Computed properties of PtNi5Ge2Si4 (Pm)

The starting structure is that of NiSi (Pmmn), with 1/3 of the Si replaced by Ge and 1/6 of the Ni replaced by Pt in one ordered arrangement.

Method
The geometry is from PBEsol (VASP, 500 eV cutoff) under symmetry constraints. Values from the machine-learned potential MACE-MPA-0 follow a separate relaxation.

Computing times, on virtual CPUs of a shared server
Method | k-points | One run
PBEsol (VASP) | 6×10×4 | 3.1 min on 4 CPUs
SCAN (VASP) | 6×10×4 | 4.8 min on 6 CPUs
MACE-MPA-0 | n/a | under 1 s on 1 CPU
One run is the wall time to compute the 12-atom cell from scratch, at fixed geometry with those k-points, plus any analysis of its bands, orbitals and charges, which differs between methods.

The density of states is a broadened average over interpolated bands, and can be 20% or more from the value at the Fermi level itself. The properties listed below are for a state with no moment on Ni.

Structure
The crystal is monoclinic (Pm). Its primitive cell in POSCAR format:
PtNi5Ge2Si4
1.0
-0.3923 5.6871 0
0 0 3.3129
7.8781 -0.0119 0
Si Ni Ge Pt
4 5 2 1
Direct
0.6008 0.5 0.4468
0.2437 0 0.3952
0.9443 0.5 0.7789
0.2819 0.5 0.1079
0.55 0 0.2177
0.9053 0 0.5656
0.269 0.5 0.6109
0.2227 0 0.883
0.5933 0.5 0.9409
0.8823 0 0.0429
0.558 0 0.7166
0.9486 0.5 0.2937

Stability
At 0 K, MACE-MPA-0 finds no imaginary vibration in a supercell of 24 atoms.

Properties
Property | Method and value
Formation energy (eV/atom) | PBEsol gives −0.451, MACE-MPA-0 gives −0.363
Volume per atom (Å³) | PBEsol gives 12.37, MACE-MPA-0 gives 12.63
Bulk modulus (GPa) | MACE-MPA-0 gives 163
Density of states within 0.4 eV of E_F (states/eV per atom) | PBEsol gives 0.28

It has no band gap in PBEsol.